Relaxed structures: Mn3N2

In Mn3N2, one N atom in 16 was replaced by C or O. All runs used one cell of 40 atoms, in which the atoms and the lattice relaxed.

Mn3N2 (P4/mmm), spin-polarized, relaxed in r2SCAN:
{"group": "P4/mmm", "cell": {"a": 2.962, "c": 12.06}, "sites": [["Mn", "1a", 0, 0, 0], ["Mn", "1d", 0.5, 0.5, 0.5], ["Mn", "2g", 0, 0, 0.3335], ["Mn", "2h", 0.5, 0.5, 0.1664], ["N", "2g", 0, 0, 0.1603], ["N", "2h", 0.5, 0.5, 0.3397]]}

C substituting for N in Mn3N2 (P4/mmm), 1 in 16, spin-polarized, relaxed in r2SCAN:
{"group": "I4mm", "cell": {"a": 5.907, "c": 24.17}, "sites": [["C", "2a", 0, 0, 0.4199], ["Mn", "2a", 0, 0, 0.1667], ["Mn", "2a", 0, 0, 0.3338], ["Mn", "2a", 0, 0, 0.5014], ["Mn", "2a", 0, 0, 0.6679], ["Mn", "2a", 0, 0, 0.8343], ["Mn", "2a", 0, 0, 0.9994], ["Mn", "4b", 0, 0.5, 0.1668], ["Mn", "4b", 0, 0.5, 0.3331], ["Mn", "4b", 0, 0.5, 0.4994], ["Mn", "8c", 0.2477, 0.2477, 0.4161], ["Mn", "8c", 0.2494, 0.2494, 0.2501], ["Mn", "8c", 0.2497, 0.2497, 0.5833], ["N", "2a", 0, 0, 0.0799], ["N", "2a", 0, 0, 0.5815], ["N", "2a", 0, 0, 0.9196], ["N", "4b", 0, 0.5, 0.0799], ["N", "4b", 0, 0.5, 0.4193], ["N", "8c", 0.2487, 0.2487, 0.3301], ["N", "8c", 0.2497, 0.2497, 0.17]]}

C substituting for N in Mn3N2 (P4/mmm), 1 in 16, spin-polarized, relaxed in PBEsol:
{"group": "I4mm", "cell": {"a": 5.632, "c": 23.172}, "sites": [["C", "2a", 0, 0, 0.42], ["Mn", "2a", 0, 0, 0.0004], ["Mn", "2a", 0, 0, 0.1717], ["Mn", "2a", 0, 0, 0.3337], ["Mn", "2a", 0, 0, 0.5021], ["Mn", "2a", 0, 0, 0.6728], ["Mn", "2a", 0, 0, 0.8333], ["Mn", "4b", 0, 0.5, 0.1697], ["Mn", "4b", 0, 0.5, 0.3276], ["Mn", "4b", 0, 0.5, 0.4989], ["Mn", "8c", 0.2476, 0.2476, 0.25], ["Mn", "8c", 0.2481, 0.2481, 0.4194], ["Mn", "8c", 0.2499, 0.2499, 0.5792], ["N", "2a", 0, 0, 0.0823], ["N", "2a", 0, 0, 0.5836], ["N", "2a", 0, 0, 0.9203], ["N", "4b", 0, 0.5, 0.0804], ["N", "4b", 0, 0.5, 0.417], ["N", "8c", 0.2498, 0.2498, 0.3312], ["N", "8c", 0.25, 0.25, 0.6684]]}

O substituting for N in Mn3N2 (P4/mmm), 1 in 16, spin-polarized, relaxed in r2SCAN:
{"group": "I4mm", "cell": {"a": 5.939, "c": 24.145}, "sites": [["Mn", "2a", 0, 0, 0.0006], ["Mn", "2a", 0, 0, 0.1673], ["Mn", "2a", 0, 0, 0.3266], ["Mn", "2a", 0, 0, 0.5008], ["Mn", "2a", 0, 0, 0.6668], ["Mn", "2a", 0, 0, 0.8321], ["Mn", "4b", 0, 0.5, 0.0004], ["Mn", "4b", 0, 0.5, 0.1672], ["Mn", "4b", 0, 0.5, 0.3335], ["Mn", "8c", 0.2452, 0.2452, 0.9172], ["Mn", "8c", 0.248, 0.248, 0.7499], ["Mn", "8c", 0.2499, 0.2499, "7/12"], ["N", "2a", 0, 0, 0.0804], ["N", "2a", 0, 0, 0.5802], ["N", "2a", 0, 0, 0.9199], ["N", "4b", 0, 0.5, 0.0805], ["N", "4b", 0, 0.5, 0.4203], ["N", "8c", 0.2493, 0.2493, 0.3301], ["N", "8c", 0.2494, 0.2494, 0.6699], ["O", "2a", 0, 0, 0.42]]}

O substituting for N in Mn3N2 (P4/mmm), 1 in 16, spin-polarized, relaxed in PBEsol:
{"group": "I4mm", "cell": {"a": 5.64, "c": 23.183}, "sites": [["Mn", "2a", 0, 0, 0.0011], ["Mn", "2a", 0, 0, 0.1714], ["Mn", "2a", 0, 0, 0.3221], ["Mn", "2a", 0, 0, 0.4998], ["Mn", "2a", 0, 0, 0.6696], ["Mn", "2a", 0, 0, 0.8277], ["Mn", "4b", 0, 0.5, 0.0006], ["Mn", "4b", 0, 0.5, 0.1714], ["Mn", "4b", 0, 0.5, 0.3302], ["Mn", "8c", 0.2413, 0.2413, 0.9215], ["Mn", "8c", 0.245, 0.245, 0.7498], ["Mn", "8c", 0.2496, 0.2496, 0.0794], ["N", "2a", 0, 0, 0.0819], ["N", "2a", 0, 0, 0.5802], ["N", "2a", 0, 0, 0.918], ["N", "4b", 0, 0.5, 0.0821], ["N", "4b", 0, 0.5, 0.4192], ["N", "8c", 0.2489, 0.2489, 0.3316], ["N", "8c", 0.2499, 0.2499, 0.6685], ["O", "2a", 0, 0, 0.4179]]}
